Relaxed structures: Mg6CdZnO8

A uniaxial stress strained Mg6CdZnO8 along [100]. Positive strain is tensile. Indices refer to the conventional cell of the ordered crystal (C2/m). The atoms and the rest of the lattice relaxed, so that the only stress is the imposed one.

Mg6CdZnO8 (C2/m), +0.75% uniaxial strain along [100], relaxed in PBE (VASP):
{"group": "C2/m", "cell": {"a": 20.353, "b": 3.051, "c": 5.301, "beta": 95.37}, "sites": [["Cd", "2a", 0, 0, 0], ["Mg", "4i", 0.1287, 0.5, 0.8733], ["Mg", "4i", 0.129, 0, 0.376], ["Mg", "4i", 0.2497, 0.5, 0.2493], ["O", "4i", 0.0677, 0, 0.6741], ["O", "4i", 0.0728, 0.5, 0.1981], ["O", "4i", 0.1891, 0, 0.0598], ["O", "4i", 0.1899, 0.5, 0.5648], ["Zn", "2d", 0, 0.5, 0.5]]}

Mg6CdZnO8 (C2/m), +1.5% uniaxial strain along [100], relaxed in PBE (VASP):
{"group": "C2/m", "cell": {"a": 20.504, "b": 3.045, "c": 5.296, "beta": 95.57}, "sites": [["Cd", "2a", 0, 0, 0], ["Mg", "4i", 0.1288, 0.5, 0.8728], ["Mg", "4i", 0.129, 0, 0.3751], ["Mg", "4i", 0.2497, 0.5, 0.2492], ["O", "4i", 0.0676, 0, 0.6728], ["O", "4i", 0.0731, 0.5, 0.196], ["O", "4i", 0.1892, 0, 0.0593], ["O", "4i", 0.1899, 0.5, 0.5644], ["Zn", "2d", 0, 0.5, 0.5]]}

Mg6CdZnO8 (C2/m), +2.25% uniaxial strain along [100], relaxed in PBE (VASP):
{"group": "C2/m", "cell": {"a": 20.656, "b": 3.04, "c": 5.292, "beta": 95.81}, "sites": [["Cd", "2a", 0, 0, 0], ["Mg", "4i", 0.1288, 0.5, 0.872], ["Mg", "4i", 0.1291, 0, 0.374], ["Mg", "4i", 0.2498, 0.5, 0.2491], ["O", "4i", 0.0674, 0, 0.6713], ["O", "4i", 0.0734, 0.5, 0.1935], ["O", "4i", 0.1893, 0, 0.0588], ["O", "4i", 0.1898, 0.5, 0.5639], ["Zn", "2d", 0, 0.5, 0.5]]}

Mg6CdZnO8 (C2/m), +2.25% uniaxial strain along [100], other dimensions held, relaxed in PBE (VASP):
{"group": "C2/m", "cell": {"a": 20.656, "b": 3.056, "c": 5.307, "beta": 95.32}, "sites": [["Cd", "2a", 0, 0, 0], ["Mg", "4i", 0.1288, 0.5, 0.8731], ["Mg", "4i", 0.1289, 0, 0.375], ["Mg", "4i", 0.2498, 0.5, 0.2494], ["O", "4i", 0.0675, 0, 0.6731], ["O", "4i", 0.073, 0.5, 0.196], ["O", "4i", 0.1892, 0, 0.0595], ["O", "4i", 0.1898, 0.5, 0.5644], ["Zn", "2d", 0, 0.5, 0.5]]}
